Relaxed structures: GaSb

In GaSb, every Sb atom was replaced by P, As, Ta or Bi. Each began in the structure of GaSb, and the atoms and the lattice relaxed within its symmetry.

GaTa (P63/mmc), unstable to distortion according to a learned potential, relaxed in PBEsol (VASP):
{"group": "P6_3/mmc", "cell": {"a": 4.415, "c": 5.095}, "sites": [["Ga", "2d", "1/3", "2/3", 0.75], ["Ta", "2c", "1/3", "2/3", 0.25]]}

GaBi (P63mc), relaxed in PBEsol (VASP):
{"group": "P6_3mc", "cell": {"a": 4.465, "c": 7.328}, "sites": [["Bi", "2b", "1/3", "2/3", 0.3751], ["Ga", "2b", "1/3", "2/3", 0]]}

GaBi (P63mc), held on the lattice of GaSb, relaxed in PBEsol (VASP):
{"group": "P6_3mc", "cell": {"a": 4.309, "c": 7.097}, "sites": [["Bi", "2b", "1/3", "2/3", 0.3745], ["Ga", "2b", "1/3", "2/3", 0.0006]]}
